Relaxed structures: Y6P2SbAs3

In Y6P2SbAs3, every Y atom was replaced by Sc, La, Er or Lu. Each began in the structure of Y6P2SbAs3, and the atoms and the lattice relaxed within its symmetry.

Sc6P2SbAs3 (Cm), relaxed in PBEsol (VASP):
{"group": "Cm", "cell": {"a": 20.016, "b": 3.815, "c": 6.651, "beta": 109.25}, "sites": [["As", "2a", 0.0847, 0.5, 0.2515], ["As", "2a", 0.4111, 0.5, 0.2432], ["As", "2a", 0.4157, 0, 0.7498], ["P", "2a", 0.2498, 0.5, 0.7488], ["P", "2a", 0.2539, 0, 0.2553], ["Sb", "2a", 0.0848, 0, 0.7514], ["Sc", "2a", 0.1733, 0, 0.4949], ["Sc", "2a", 0.1771, 0.5, 0.023], ["Sc", "2a", 0.3287, 0, 0.9887], ["Sc", "2a", 0.3309, 0.5, 0.5041], ["Sc", "2a", 0.4929, 0, 0.4804], ["Sc", "2a", 0.497, 0.5, 0.009]]}

La6P2SbAs3 (Cm), relaxed in PBEsol (VASP):
{"group": "Cm", "cell": {"a": 22.522, "b": 4.32, "c": 7.498, "beta": 109.41}, "sites": [["As", "2a", 0.0844, 0.5, 0.2511], ["As", "2a", 0.4126, 0.5, 0.2446], ["As", "2a", 0.4156, 0, 0.7503], ["La", "2a", 0.1712, 0, 0.4961], ["La", "2a", 0.1742, 0.5, 0.0159], ["La", "2a", 0.3297, 0, 0.9926], ["La", "2a", 0.3319, 0.5, 0.5023], ["La", "2a", 0.495, 0, 0.4867], ["La", "2a", 0.4981, 0.5, 0.0065], ["P", "2a", 0.2503, 0.5, 0.7487], ["P", "2a", 0.2527, 0, 0.2542], ["Sb", "2a", 0.0845, 0, 0.7511]]}

Lu6P2SbAs3 (Cm), relaxed in PBEsol (VASP):
{"group": "Cm", "cell": {"a": 20.751, "b": 3.964, "c": 6.9, "beta": 109.31}, "sites": [["As", "2a", 0.0846, 0.5, 0.2514], ["As", "2a", 0.4117, 0.5, 0.2437], ["As", "2a", 0.4157, 0, 0.7499], ["Lu", "2a", 0.1724, 0, 0.4953], ["Lu", "2a", 0.1759, 0.5, 0.0203], ["Lu", "2a", 0.329, 0, 0.9898], ["Lu", "2a", 0.3313, 0.5, 0.5036], ["Lu", "2a", 0.4938, 0, 0.4828], ["Lu", "2a", 0.4975, 0.5, 0.0081], ["P", "2a", 0.25, 0.5, 0.7488], ["P", "2a", 0.2534, 0, 0.2548], ["Sb", "2a", 0.0847, 0, 0.7513]]}

La6P2SbAs3 (Cm), held on the lattice of Y6P2SbAs3, relaxed in r2SCAN (our DFT code):
{"group": "Cm", "cell": {"a": 21.494, "b": 4.119, "c": 7.157, "beta": 109.39}, "sites": [["As", "2a", 0.0844, 0.5, 0.2511], ["As", "2a", 0.4116, 0.5, 0.2432], ["As", "2a", 0.4165, 0, 0.7516], ["La", "2a", 0.171, 0, 0.495], ["La", "2a", 0.1744, 0.5, 0.0168], ["La", "2a", 0.3293, 0, 0.9912], ["La", "2a", 0.3324, 0.5, 0.5037], ["La", "2a", 0.4948, 0, 0.4857], ["La", "2a", 0.4982, 0.5, 0.0075], ["P", "2a", 0.2492, 0.5, 0.7473], ["P", "2a", 0.2538, 0, 0.2557], ["Sb", "2a", 0.0845, 0, 0.7512]]}

La6P2SbAs3 (Cm), held on the lattice of Y6P2SbAs3, relaxed in PBEsol (VASP):
{"group": "Cm", "cell": {"a": 21.223, "b": 4.059, "c": 7.059, "beta": 109.34}, "sites": [["As", "2a", 0.0845, 0.5, 0.2511], ["As", "2a", 0.4113, 0.5, 0.2429], ["As", "2a", 0.4166, 0, 0.7518], ["La", "2a", 0.1713, 0, 0.4951], ["La", "2a", 0.1748, 0.5, 0.0174], ["La", "2a", 0.329, 0, 0.9907], ["La", "2a", 0.3321, 0.5, 0.5038], ["La", "2a", 0.4947, 0, 0.4854], ["La", "2a", 0.4981, 0.5, 0.0077], ["P", "2a", 0.2489, 0.5, 0.747], ["P", "2a", 0.254, 0, 0.256], ["Sb", "2a", 0.0846, 0, 0.7513]]}
